Relaxed structures: Al2B3P4As

In Al2B3P4As, every Al atom was replaced by In or Sb. Each began in the structure of Al2B3P4As, and the atoms and the lattice relaxed within its symmetry.

Al2B3P4As (R3m), relaxed in r2SCAN+D3(BJ):
{"group": "R3m", "cell": {"a": 3.478, "c": 43.766}, "sites": [["Al", "3a", 0, 0, 0.2049], ["Al", "3a", 0, 0, 0.7954], ["As", "3a", 0, 0, 0.6535], ["B", "3a", 0, 0, 0.0023], ["B", "3a", 0, 0, 0.3942], ["B", "3a", 0, 0, 0.6061], ["P", "3a", 0, 0, 0.0468], ["P", "3a", 0, 0, 0.259], ["P", "3a", 0, 0, 0.4392], ["P", "3a", 0, 0, 0.8486]]}

Al2B3P4As (R3m), relaxed in HSE06:
{"group": "R3m", "cell": {"a": 3.481, "c": 43.877}, "sites": [["Al", "3a", 0, 0, 0.205], ["Al", "3a", 0, 0, 0.7953], ["As", "3a", 0, 0, 0.6535], ["B", "3a", 0, 0, 0.0023], ["B", "3a", 0, 0, 0.3941], ["B", "3a", 0, 0, 0.6062], ["P", "3a", 0, 0, 0.0468], ["P", "3a", 0, 0, 0.2592], ["P", "3a", 0, 0, 0.439], ["P", "3a", 0, 0, 0.8486]]}

In2B3P4As (R3m), unstable to distortion according to a learned potential, relaxed in r2SCAN:
{"group": "R3m", "cell": {"a": 3.594, "c": 46.045}, "sites": [["As", "3a", 0, 0, 0.3454], ["B", "3a", 0, 0, 0.3905], ["B", "3a", 0, 0, 0.6085], ["B", "3a", 0, 0, 0.9976], ["In", "3a", 0, 0, 0.2059], ["In", "3a", 0, 0, 0.7917], ["P", "3a", 0, 0, 0.1523], ["P", "3a", 0, 0, 0.5662], ["P", "3a", 0, 0, 0.7367], ["P", "3a", 0, 0, 0.9552]]}

In2B3P4As (R3m), unstable to distortion according to a learned potential, relaxed in PBEsol:
{"group": "R3m", "cell": {"a": 3.543, "c": 46.128}, "sites": [["As", "3a", 0, 0, 0.6547], ["B", "3a", 0, 0, 0.0022], ["B", "3a", 0, 0, 0.3909], ["B", "3a", 0, 0, 0.6096], ["In", "3a", 0, 0, 0.2092], ["In", "3a", 0, 0, 0.7944], ["P", "3a", 0, 0, 0.0445], ["P", "3a", 0, 0, 0.264], ["P", "3a", 0, 0, 0.433], ["P", "3a", 0, 0, 0.8475]]}

In2B3P4As (R3m), unstable to distortion according to a learned potential, relaxed in r2SCAN+D3(BJ):
{"group": "R3m", "cell": {"a": 3.572, "c": 45.923}, "sites": [["As", "3a", 0, 0, 0.3454], ["B", "3a", 0, 0, 0.3905], ["B", "3a", 0, 0, 0.6086], ["B", "3a", 0, 0, 0.9977], ["In", "3a", 0, 0, 0.2058], ["In", "3a", 0, 0, 0.7915], ["P", "3a", 0, 0, 0.1523], ["P", "3a", 0, 0, 0.5663], ["P", "3a", 0, 0, 0.7366], ["P", "3a", 0, 0, 0.9553]]}

In2B3P4As (R3m), unstable to distortion according to a learned potential, relaxed in HSE06:
{"group": "R3m", "cell": {"a": 3.584, "c": 45.943}, "sites": [["As", "3a", 0, 0, 0.3453], ["B", "3a", 0, 0, 0.3905], ["B", "3a", 0, 0, 0.6086], ["B", "3a", 0, 0, 0.9977], ["In", "3a", 0, 0, 0.206], ["In", "3a", 0, 0, 0.7918], ["P", "3a", 0, 0, 0.1522], ["P", "3a", 0, 0, 0.5662], ["P", "3a", 0, 0, 0.7366], ["P", "3a", 0, 0, 0.9551]]}

Sb2B3P4As (R3m), unstable to distortion according to a learned potential, relaxed in PBEsol:
{"group": "R3m", "cell": {"a": 3.357, "c": 52.133}, "sites": [["As", "3a", 0, 0, 0.3436], ["B", "3a", 0, 0, 0.384], ["B", "3a", 0, 0, 0.6144], ["B", "3a", 0, 0, 0.997], ["P", "3a", 0, 0, 0.1507], ["P", "3a", 0, 0, 0.5767], ["P", "3a", 0, 0, 0.7273], ["P", "3a", 0, 0, 0.9596], ["Sb", "3a", 0, 0, 0.2108], ["Sb", "3a", 0, 0, 0.7858]]}

Sb2B3P4As (R3m), unstable to distortion according to a learned potential, relaxed in r2SCAN+D3(BJ):
{"group": "R3m", "cell": {"a": 3.4, "c": 52.96}, "sites": [["As", "3a", 0, 0, 0.3429], ["B", "3a", 0, 0, 0.3827], ["B", "3a", 0, 0, 0.6149], ["B", "3a", 0, 0, 0.9967], ["P", "3a", 0, 0, 0.1489], ["P", "3a", 0, 0, 0.5777], ["P", "3a", 0, 0, 0.7256], ["P", "3a", 0, 0, 0.9598], ["Sb", "3a", 0, 0, 0.2142], ["Sb", "3a", 0, 0, 0.7865]]}

Sb2B3P4As (R3m), unstable to distortion according to a learned potential, relaxed in HSE06:
{"group": "R3m", "cell": {"a": 3.406, "c": 54.487}, "sites": [["As", "3a", 0, 0, 0.3422], ["B", "3a", 0, 0, 0.3809], ["B", "3a", 0, 0, 0.616], ["B", "3a", 0, 0, 0.9964], ["P", "3a", 0, 0, 0.1474], ["P", "3a", 0, 0, 0.5797], ["P", "3a", 0, 0, 0.7233], ["P", "3a", 0, 0, 0.9605], ["Sb", "3a", 0, 0, 0.2174], ["Sb", "3a", 0, 0, 0.7862]]}

Sb2B3P4As (R3m), held on the lattice of Al2B3P4As, relaxed in r2SCAN:
{"group": "R3m", "cell": {"a": 3.495, "c": 43.91}, "sites": [["As", "3a", 0, 0, 0.3442], ["B", "3a", 0, 0, 0.389], ["B", "3a", 0, 0, 0.6144], ["B", "3a", 0, 0, 0.9997], ["P", "3a", 0, 0, 0.1509], ["P", "3a", 0, 0, 0.5723], ["P", "3a", 0, 0, 0.7298], ["P", "3a", 0, 0, 0.9576], ["Sb", "3a", 0, 0, 0.207], ["Sb", "3a", 0, 0, 0.785]]}

Sb2B3P4As (R3m), held on the lattice of Al2B3P4As, relaxed in PBEsol:
{"group": "R3m", "cell": {"a": 3.473, "c": 43.904}, "sites": [["As", "3a", 0, 0, 0.6558], ["B", "3a", 0, 0, 0.0001], ["B", "3a", 0, 0, 0.3851], ["B", "3a", 0, 0, 0.6108], ["P", "3a", 0, 0, 0.0423], ["P", "3a", 0, 0, 0.2709], ["P", "3a", 0, 0, 0.4273], ["P", "3a", 0, 0, 0.8492], ["Sb", "3a", 0, 0, 0.2155], ["Sb", "3a", 0, 0, 0.793]]}

Sb2B3P4As (R3m), held on the lattice of Al2B3P4As, relaxed in r2SCAN+D3(BJ):
{"group": "R3m", "cell": {"a": 3.478, "c": 43.762}, "sites": [["As", "3a", 0, 0, 0.3442], ["B", "3a", 0, 0, 0.3891], ["B", "3a", 0, 0, 0.6145], ["B", "3a", 0, 0, 0.9998], ["P", "3a", 0, 0, 0.1509], ["P", "3a", 0, 0, 0.5724], ["P", "3a", 0, 0, 0.7297], ["P", "3a", 0, 0, 0.9576], ["Sb", "3a", 0, 0, 0.207], ["Sb", "3a", 0, 0, 0.7849]]}

Sb2B3P4As (R3m), held on the lattice of Al2B3P4As, relaxed in HSE06:
{"group": "R3m", "cell": {"a": 3.482, "c": 43.869}, "sites": [["As", "3a", 0, 0, 0.6558], ["B", "3a", 0, 0, 0.0002], ["B", "3a", 0, 0, 0.3856], ["B", "3a", 0, 0, 0.611], ["P", "3a", 0, 0, 0.0424], ["P", "3a", 0, 0, 0.2702], ["P", "3a", 0, 0, 0.4277], ["P", "3a", 0, 0, 0.8492], ["Sb", "3a", 0, 0, 0.215], ["Sb", "3a", 0, 0, 0.793]]}
